Relaxed structures: ScTaO4

In ScTaO4, one Ta atom in 4 was replaced by Mo or Hf. All runs used one cell of 24 atoms, in which the atoms and the lattice relaxed.

Mo substituting for Ta in ScTaO4 (P2/c), 1 in 4, spin-polarized, relaxed in r2SCAN (VASP):
24
Lattice="-4.4477 -0.0032 -5.3065 5.1729 -0.0184 -4.9211 4.8197 -5.6923 0.1813" pbc="T T T"
Ta 3.027 -1.851 -8.858
Sc 5.501 -4.689 -8.704
O -0.537 -0.665 -8.218
O 4.006 -3.478 -7.884
O 1.865 -2.262 -7.312
O 6.462 -5.036 -6.933
Sc 0.476 -1.005 -6.381
Ta 2.851 -3.872 -6.311
O 4.063 -5.054 -5.467
O -0.99 -2.236 -5.506
O 8.882 -5.01 -5.319
O 3.835 -2.245 -5.326
O 1.679 -3.451 -4.771
O -3.358 -0.646 -4.786
O 6.48 -3.455 -4.574
O 1.465 -0.681 -4.568
Sc 5.069 -4.702 -3.655
Ta 2.702 -1.871 -3.732
O -0.917 -0.68 -3.083
O 3.631 -3.49 -2.797
O 1.529 -2.267 -2.179
O 6.084 -5.055 -1.844
Sc 0.128 -1.058 -1.3
Mo 2.539 -3.845 -1.123

Mo substituting for Ta in ScTaO4 (P2/c), 1 in 4, spin-polarized, relaxed in PBEsol (VASP):
24
Lattice="-4.4333 -0.0009 -5.2811 5.1593 -0.0165 -4.9003 4.8059 -5.6687 0.1814" pbc="T T T"
Ta 3.022 -1.841 -8.82
Sc 5.488 -4.668 -8.664
O -0.526 -0.654 -8.178
O 4.001 -3.461 -7.851
O 1.859 -2.251 -7.276
O 6.444 -5.014 -6.897
Sc 0.476 -1.001 -6.353
Ta 2.846 -3.852 -6.283
O -0.983 -2.226 -5.485
O 4.059 -5.037 -5.439
O 8.861 -4.991 -5.293
O 3.829 -2.234 -5.303
O -3.352 -0.636 -4.767
O 1.674 -3.434 -4.744
O 6.464 -3.443 -4.552
O 1.455 -0.671 -4.548
Ta 2.692 -1.861 -3.716
Sc 5.056 -4.677 -3.638
O -0.909 -0.67 -3.066
O 3.62 -3.476 -2.779
O 1.523 -2.257 -2.163
O 6.062 -5.039 -1.839
Sc 0.126 -1.05 -1.296
Mo 2.53 -3.825 -1.122

Hf substituting for Ta in ScTaO4 (P2/c), 1 in 4, spin-polarized, relaxed in r2SCAN (VASP):
24
Lattice="-4.4958 0 -5.3738 5.1714 0 -4.9354 4.8336 -5.7116 0.2192" pbc="T T T"
Ta 3.016 -1.853 -8.915
Sc 5.425 -4.721 -8.801
O -0.622 -0.671 -8.277
O 3.988 -3.475 -7.907
O 1.862 -2.239 -7.306
O 6.384 -5.096 -7.001
Sc 0.426 -0.993 -6.448
Ta 2.839 -3.857 -6.334
O 4.067 -5.035 -5.482
O -0.995 -2.228 -5.522
O 3.816 -2.239 -5.361
O 8.962 -5.096 -5.228
O 1.69 -3.475 -4.76
O -3.367 -0.671 -4.829
O 1.45 -0.665 -4.628
O 6.495 -3.445 -4.463
Ta 2.662 -1.853 -3.752
Sc 5.087 -4.713 -3.647
O -0.944 -0.665 -3.104
O 3.679 -3.445 -2.831
O 1.501 -2.228 -2.21
O 6.107 -5.035 -1.811
Sc 0.081 -0.993 -1.284
Hf 2.501 -3.847 -1.179
